Relaxed structures: RhSn2

Films of RhSn2 were cut with (110), (111) or (311) faces. Each has the bulk's composition, and bare surfaces. The in-plane lattice was held at the bulk's, and all atoms relaxed.

The (110) surface of RhSn2 (Fm-3m), 11.2 Å film, relaxed in r2SCAN:
15
Lattice="4.487 0 0 0 6.3456 0 0 0 21.9375" pbc="T T F"
Sn 0 1.582 6.454
Sn 0 4.764 6.454
Rh 2.244 3.173 6.59
Sn 2.244 1.578 8.7
Sn 2.244 4.767 8.7
Rh 0 0 8.775
Sn 0 1.627 10.969
Rh 2.244 3.173 10.969
Sn 0 4.719 10.969
Rh 0 0 13.162
Sn 2.244 1.578 13.237
Sn 2.244 4.767 13.237
Rh 2.244 3.173 15.348
Sn 0 1.582 15.483
Sn 0 4.764 15.483

The (110) surface of RhSn2 (Fm-3m), 11.2 Å film, relaxed in PBEsol:
15
Lattice="4.4679 0 0 0 6.3185 0 0 0 21.9375" pbc="T T F"
Sn 0 1.582 6.468
Sn 0 4.737 6.468
Rh 2.234 3.159 6.611
Sn 2.234 1.57 8.714
Sn 2.234 4.749 8.714
Rh 0 0 8.774
Sn 0 1.613 10.969
Rh 2.234 3.159 10.969
Sn 0 4.706 10.969
Rh 0 0 13.163
Sn 2.234 1.57 13.224
Sn 2.234 4.749 13.224
Rh 2.234 3.159 15.327
Sn 0 1.582 15.469
Sn 0 4.737 15.469

The (111) surface of RhSn2 (Fm-3m), 10.9 Å film, relaxed in r2SCAN:
9
Lattice="4.487 0 0 -2.2435 3.8859 0 0 0 22.1218" pbc="T T F"
Sn 0 0 6.462
Rh 2.244 1.295 7.41
Sn 0 2.591 8.282
Sn 2.244 1.295 10.102
Rh 0 2.591 11.061
Sn 0 0 12.02
Sn 0 2.591 13.84
Rh 0 0 14.712
Sn 2.244 1.295 15.66

The (111) surface of RhSn2 (Fm-3m), 10.9 Å film, relaxed in PBEsol:
9
Lattice="4.4679 0 0 -2.2339 3.8693 0 0 0 22.1218" pbc="T T F"
Sn 0 0 6.487
Rh 2.234 1.29 7.419
Sn 0 2.58 8.297
Sn 2.234 1.29 10.111
Rh 0 2.58 11.061
Sn 0 0 12.011
Sn 0 2.58 13.824
Rh 0 0 14.703
Sn 2.234 1.29 15.635

The (311) surface of RhSn2 (Fm-3m), 11.4 Å film, relaxed in r2SCAN:
18
Lattice="4.487 0 0 -2.2435 7.4409 0 0 0 23.4801" pbc="T T F"
Sn 0 6.583 6.577
Rh 0 3.966 7.202
Sn 0 1.221 7.278
Sn 2.244 3.316 8.363
Rh 2.244 0.635 8.921
Sn 0 5.38 9.401
Sn 2.244 7.437 10.25
Rh 2.244 4.747 10.805
Sn 2.244 2.06 11.236
Sn 0 4.028 12.244
Rh 0 1.341 12.675
Sn 2.244 6.091 13.23
Sn 2.244 0.708 14.079
Rh 0 5.453 14.56
Sn 0 2.772 15.117
Sn 2.244 4.867 16.202
Rh 2.244 2.122 16.278
Sn 0 6.946 16.904

The (311) surface of RhSn2 (Fm-3m), 11.4 Å film, relaxed in PBEsol:
18
Lattice="4.4679 0 0 -2.2339 7.4092 0 0 0 23.4801" pbc="T T F"
Sn 0 6.547 6.599
Rh 0 3.959 7.221
Sn 0 1.234 7.304
Sn 2.234 3.317 8.378
Rh 2.234 0.639 8.917
Sn 0 5.363 9.422
Sn -2.234 7.408 10.257
Rh 2.234 4.726 10.816
Sn 2.234 2.049 11.233
Sn 0 4.013 12.247
Rh 0 1.336 12.664
Sn 2.234 6.063 13.224
Sn 2.234 0.699 14.058
Rh 0 5.423 14.563
Sn 0 2.746 15.102
Sn 2.234 4.828 16.177
Rh 2.234 2.103 16.259
Sn 0 6.924 16.881
